Relaxed structures: WO3

One point defect at a time was put into WO3: W vacancy; Li interstitial. The perfect cell has 32 atoms. Its lattice was held, and the atoms relaxed.

A neutral W vacancy in WO3 (P-421m), 32-atom cell, relaxed in r2SCAN (VASP):
31
Lattice="0 0 7.7882 7.5896 0 3.8941 0 7.5896 3.8941" pbc="T T T"
O 1.598 1.813 2.017
O 5.622 0.065 3.696
O 3.86 1.827 3.696
O 1.803 3.68 3.88
W 2.115 1.787 4.043
W 5.855 2.06 4.067
W 1.796 5.591 4.073
O 2.099 1.824 5.826
O 5.933 2.138 5.768
O 5.608 5.393 5.911
O 1.8 5.595 5.855
O 1.824 3.721 7.805
O 3.755 5.601 7.784
O 7.475 5.598 7.774
O 1.806 7.55 7.784
W 5.582 5.91 7.937
W 1.998 1.773 8.023
O 7.287 1.955 7.969
O 5.75 3.493 7.969
W 1.756 5.551 7.967
O 3.705 1.826 8.098
O 6.948 3.153 8.294
O 1.824 5.619 9.743
O 5.618 5.894 9.72
O 7.556 1.837 11.319
O 5.632 3.761 11.319
O 3.687 5.587 11.695
O 7.516 5.619 11.699
O 1.792 7.481 11.695
W 5.568 5.792 11.917
O 5.621 7.5 11.992

A neutral W vacancy in WO3 (P-421m), 32-atom cell, relaxed in PBEsol (Quantum ESPRESSO):
31
Lattice="0 0 7.7528 7.59 0 3.8764 0 7.59 3.8764" pbc="T T T"
O 1.614 1.814 2.012
O 5.614 0.057 3.7
O 3.852 1.819 3.7
O 1.815 3.683 3.864
W 2.098 1.796 4.017
W 1.81 5.605 4.043
W 5.839 2.044 4.072
O 2.065 1.823 5.81
O 5.913 2.118 5.775
O 1.803 5.598 5.835
O 5.609 5.409 5.889
O 7.478 5.61 7.74
O 1.82 3.721 7.77
O 3.751 5.595 7.752
O 1.8 7.546 7.752
O 7.3 1.969 7.914
O 5.764 3.505 7.914
W 1.769 5.564 7.918
W 5.591 5.893 7.893
W 1.992 1.788 7.968
O 3.706 1.829 8.032
O 6.974 3.179 8.217
O 1.826 5.621 9.706
O 5.618 5.86 9.687
O 7.545 1.826 11.296
O 5.621 3.75 11.296
O 3.691 5.589 11.644
O 7.516 5.615 11.647
O 1.794 7.486 11.644
W 5.583 5.787 11.844
O 5.624 7.501 11.908

A neutral Li interstitial in WO3 (P-421m), 32-atom cell, relaxed in r2SCAN (VASP):
{"group": "I-4", "cell": {"a": 10.733, "c": 7.788}, "sites": [["Li", "2c", 0, 0.5, 0.25], ["O", "8g", 0.0002, 0.2532, 0.246], ["O", "8g", 0.0002, 0.2507, 0.745], ["O", "8g", 0.1231, 0.3766, 0.0038], ["O", "8g", 0.1232, 0.6238, 0.0037], ["O", "8g", 0.1251, 0.8747, 0.5001], ["O", "8g", 0.1252, 0.8746, 0.0001], ["W", "8g", 0.0004, 0.2491, 0.9747], ["W", "8g", 0.0004, 0.2491, 0.4772]]}

A neutral Li interstitial in WO3 (P-421m), 32-atom cell, relaxed in PBEsol (Quantum ESPRESSO):
{"group": "I-4", "cell": {"a": 10.734, "c": 7.753}, "sites": [["Li", "2c", 0, 0.5, 0.25], ["O", "8g", 0.0002, 0.7495, 0.7447], ["O", "8g", 0.0002, 0.7471, 0.2455], ["O", "8g", 0.1232, 0.3763, 0.0034], ["O", "8g", 0.1233, 0.6235, 0.0034], ["O", "8g", 0.1251, 0.1253, 0.5], ["O", "8g", 0.1252, 0.1254, 0], ["W", "8g", 0.0004, 0.7509, 0.9773], ["W", "8g", 0.0004, 0.7509, 0.4796]]}
